Crystal record: Mn2Fe3Ni3 (Pmm2)

This crystal was modelled from Mn2Fe3Co3 (Pmm2; itself made from MnFe3 by substitution) by replacing Co by Ni.

The geometry is from PBEsol (GPAW, 650 eV cutoff) under symmetry constraints. Values from the machine-learned potential PET-OMat-S follow a separate relaxation.

Computing times, on virtual CPUs of a shared server
Method | k-points | One run
PBEsol (GPAW) | 16×5×9 | 18 min on 8 CPUs
PET-OMat-S | n/a | under 1 s on 1 CPU
One run is the wall time to compute the 8-atom cell from scratch, at fixed geometry with those k-points, plus any analysis of its bands, orbitals and charges, which differs between methods.

The formation energy's elemental references include antiferromagnetic fcc Mn. The spins were started parallel, and another order may lie lower.

Property | Method and value
Formation energy (eV/atom) | PET-OMat-S gives 0.018
Volume per atom (Å³) | PET-OMat-S gives 11.07
Bulk modulus (GPa) | PET-OMat-S gives 102

At 0 K, PET-OMat-S finds no imaginary vibration in a supercell of 64 atoms.

The crystal is orthorhombic (Pmm2). Its primitive cell in extended XYZ format, in Å:
8
Lattice="2.4501 0 0 0 0 -7.9559 0 4.3252 0" pbc="T T T"
Mn 1.225 3.618 0
Mn 0 1.437 0
Fe 0 2.869 -1.939
Fe 0 2.869 -6.017
Fe 0 1.462 -3.978
Ni 1.225 3.617 -3.978
Ni 1.225 0.714 -1.971
Ni 1.225 0.714 -5.985